Relaxed structures: Sr2CrReO6

Biaxial strain was applied to Sr2CrReO6 in the (001) plane. Positive strain is tensile. The atoms and the rest of the lattice relaxed, so that the only stress is the imposed one.

Sr2CrReO6 (Fm-3m), spin-polarized, unstable to distortion according to a learned potential, relaxed in PBE (VASP) (doubtful):
{"group": "Fm-3m", "cell": {"a": 7.87}, "sites": [["Cr", "4b", 0, 0, 0.5], ["O", "24e", 0, 0, 0.2506], ["Re", "4a", 0, 0, 0], ["Sr", "8c", 0.25, 0.25, 0.25]]}

Sr2CrReO6 (Fm-3m), -1% biaxial strain in the (001) plane, spin-polarized, relaxed in PBE (VASP) (doubtful):
{"group": "I4/mmm", "cell": {"a": 5.51, "c": 7.932}, "sites": [["Cr", "2b", 0, 0, 0.5], ["O", "4e", 0, 0, 0.2504], ["O", "8h", 0.2489, 0.2489, 0.5], ["Re", "2a", 0, 0, 0], ["Sr", "4d", 0, 0.5, 0.25]]}

Sr2CrReO6 (Fm-3m), -0.5% biaxial strain in the (001) plane, spin-polarized, relaxed in PBE (VASP) (doubtful):
{"group": "I4/mmm", "cell": {"a": 5.537, "c": 7.901}, "sites": [["Cr", "2b", 0, 0, 0.5], ["O", "4e", 0, 0, 0.2505], ["O", "8h", 0.2492, 0.2492, 0.5], ["Re", "2a", 0, 0, 0], ["Sr", "4d", 0, 0.5, 0.25]]}

Sr2CrReO6 (Fm-3m), +0.5% biaxial strain in the (001) plane, spin-polarized, relaxed in PBE (VASP) (doubtful):
{"group": "I4/mmm", "cell": {"a": 5.593, "c": 7.842}, "sites": [["Cr", "2b", 0, 0, 0.5], ["O", "4e", 0, 0, 0.2506], ["O", "8h", 0.2497, 0.2497, 0.5], ["Re", "2a", 0, 0, 0], ["Sr", "4d", 0, 0.5, 0.25]]}

Sr2CrReO6 (Fm-3m), +1% biaxial strain in the (001) plane, spin-polarized, relaxed in PBE (VASP) (doubtful):
{"group": "I4/mmm", "cell": {"a": 5.621, "c": 7.815}, "sites": [["Cr", "2b", 0, 0, 0.5], ["O", "4e", 0, 0, 0.2507], ["O", "8h", 0.25, 0.25, 0], ["Re", "2a", 0, 0, 0], ["Sr", "4d", 0, 0.5, 0.25]]}

Sr2CrReO6 (Fm-3m), +1% biaxial strain in the (001) plane, other dimensions held, spin-polarized, relaxed in PBE (VASP) (doubtful):
{"group": "I4/mmm", "cell": {"a": 5.621, "c": 7.87}, "sites": [["Cr", "2b", 0, 0, 0.5], ["O", "4e", 0, 0, 0.2503], ["O", "8h", 0.2499, 0.2499, 0], ["Re", "2a", 0, 0, 0], ["Sr", "4d", 0, 0.5, 0.25]]}
